Crystal record: BaMgCu2Al2 (P-3m1)

BaMgCu2Al2 was built from BaMgAu2Al2 (P-3m1) by replacing Au by Cu.

We optimised the atoms and lattice with plane-wave r2SCAN in our DFT code, keeping the symmetry. For comparison we relaxed it with the hybrid HSE06 (our DFT code), PBEsol (our DFT code) and the hybrid HISS+SOC (our DFT code).

Computing times, on virtual CPUs of a shared AMD EPYC server
Method | k-points | One run
r2SCAN (our DFT code) | 11×11×5 | 58 s on 1 CPU
PBEsol (our DFT code) | 11×11×5 | 40 s on 1 CPU
r2SCAN+SOC (our DFT code) | 11×11×5 | 1.8 min on 4 CPUs
r2SCAN-L (VASP) | 11×11×5 | not given
HSE06 (our DFT code) | 9×9×4 | 49 s on 4 CPUs
HISS+SOC (our DFT code) | 9×9×4 | 99 s on 16 CPUs
One run is the wall time to compute the 6-atom cell from scratch, at fixed geometry with those k-points, plus any analysis of its bands, orbitals and charges, which differs between methods.

HSE06 tends to make a metal's bands too wide and its moments too large, so a GGA is often nearer to measurement. HISS+SOC tends to make a metal's bands too wide and its moments too large, so a GGA is often nearer to measurement. HISS is a doubly range-separated hybrid on PBE, with exact exchange only at middle range. The density of states is a broadened average over interpolated bands, and can be 20% or more from the value at the Fermi level itself.

data_BaMgCu2Al2
_symmetry_space_group_name_H-M 'P-3m1'
_symmetry_Int_Tables_number 164
_cell_length_a 4.371
_cell_length_b 4.371
_cell_length_c 7.838
_cell_angle_alpha 90
_cell_angle_beta 90
_cell_angle_gamma 120
loop_
_atom_site_label
_atom_site_fract_x
_atom_site_fract_y
_atom_site_fract_z
Mg1 0 0 0.5
Al1 0.6667 0.3333 0.3269
Ba1 0 0 0
Cu1 0.3333 0.6667 0.3431

Property | Method and value
Formation energy (eV/atom) | r2SCAN gives −0.207, HSE06 gives −0.199, PBEsol gives −0.176
Volume per atom (Å³) | r2SCAN gives 21.61, HSE06 gives 22.08, PBEsol gives 21.04, HISS+SOC gives 22.04
Bulk modulus (GPa) | HSE06 gives 50, PBEsol gives 55
Density of states at E_F (states/eV per atom) | r2SCAN gives 0.42, HSE06 gives 0.38, PBEsol gives 0.51, HISS+SOC gives 0.35
Shear modulus (GPa) | HSE06 gives 31, PBEsol gives 31
Debye temperature from elasticity (K) | HSE06 gives 314, PBEsol gives 313
Highest phonon at Γ (cm⁻¹) | r2SCAN gives 310, HSE06 gives 296, PBEsol gives 307

It has no band gap in r2SCAN. It has none in HSE06 or HISS+SOC either.

At 0 K, r2SCAN finds no imaginary vibration at the zone centre.